Relaxed structures: Sc4C3

In Sc4C3, one Sc atom in 16 was replaced by Na or Ag. All runs used one cell of 28 atoms, in which the atoms and the lattice relaxed.

Na substituting for Sc in Sc4C3 (I-43d), 1 in 16, relaxed in r2SCAN:
{"group": "R3", "cell": {"a": 10.193, "c": 12.47}, "sites": [["C", "9b", 0.039, 0.8137, 0.7052], ["C", "9b", 0.0414, 0.2063, 0.4595], ["C", "9b", 0.0427, 0.2162, 0.9634], ["C", "9b", 0.0445, 0.84, 0.207], ["Na", "3a", 0, 0, 0.8031], ["Sc", "3a", 0, 0, 0.0477], ["Sc", "3a", 0, 0, 0.3022], ["Sc", "3a", 0, 0, 0.5555], ["Sc", "9b", 0.1306, 0.7632, 0.0679], ["Sc", "9b", 0.131, 0.3632, 0.3156], ["Sc", "9b", 0.1355, 0.369, 0.8152], ["Sc", "9b", 0.1392, 0.7653, 0.5633]]}

Na substituting for Sc in Sc4C3 (I-43d), 1 in 16, relaxed in PBEsol:
{"group": "R3", "cell": {"a": 10.093, "c": 12.36}, "sites": [["C", "9b", 0.0396, 0.815, 0.7045], ["C", "9b", 0.0415, 0.2063, 0.4594], ["C", "9b", 0.0423, 0.2167, 0.9641], ["C", "9b", 0.0439, 0.8393, 0.2071], ["Na", "3a", 0, 0, 0.8044], ["Sc", "3a", 0, 0, 0.0493], ["Sc", "3a", 0, 0, 0.3037], ["Sc", "3a", 0, 0, 0.5574], ["Sc", "9b", 0.1297, 0.3643, 0.3149], ["Sc", "9b", 0.1297, 0.7609, 0.0674], ["Sc", "9b", 0.134, 0.3696, 0.8147], ["Sc", "9b", 0.1379, 0.7631, 0.5629]]}

Ag substituting for Sc in Sc4C3 (I-43d), 1 in 16, relaxed in r2SCAN:
{"group": "R3", "cell": {"a": 10.119, "c": 12.571}, "sites": [["Ag", "3a", 0, 0, 0.7853], ["C", "9b", 0.0417, 0.2182, 0.9672], ["C", "9b", 0.0429, 0.8348, 0.2085], ["C", "9b", 0.0443, 0.2095, 0.4587], ["C", "9b", 0.0457, 0.8263, 0.7031], ["Sc", "3a", 0, 0, 0.0461], ["Sc", "3a", 0, 0, 0.2991], ["Sc", "3a", 0, 0, 0.551], ["Sc", "9b", 0.1316, 0.7622, 0.0696], ["Sc", "9b", 0.1318, 0.3657, 0.8175], ["Sc", "9b", 0.133, 0.3676, 0.3169], ["Sc", "9b", 0.1407, 0.7644, 0.5647]]}

Ag substituting for Sc in Sc4C3 (I-43d), 1 in 16, relaxed in PBEsol:
{"group": "R3", "cell": {"a": 10.016, "c": 12.46}, "sites": [["Ag", "3a", 0, 0, 0.7862], ["C", "9b", 0.0414, 0.2186, 0.9677], ["C", "9b", 0.0427, 0.8345, 0.2084], ["C", "9b", 0.0441, 0.21, 0.4588], ["C", "9b", 0.0465, 0.8287, 0.7024], ["Sc", "3a", 0, 0, 0.048], ["Sc", "3a", 0, 0, 0.3006], ["Sc", "3a", 0, 0, 0.5525], ["Sc", "9b", 0.1301, 0.3661, 0.8171], ["Sc", "9b", 0.1305, 0.7599, 0.069], ["Sc", "9b", 0.1321, 0.3692, 0.3162], ["Sc", "9b", 0.1392, 0.7621, 0.5647]]}
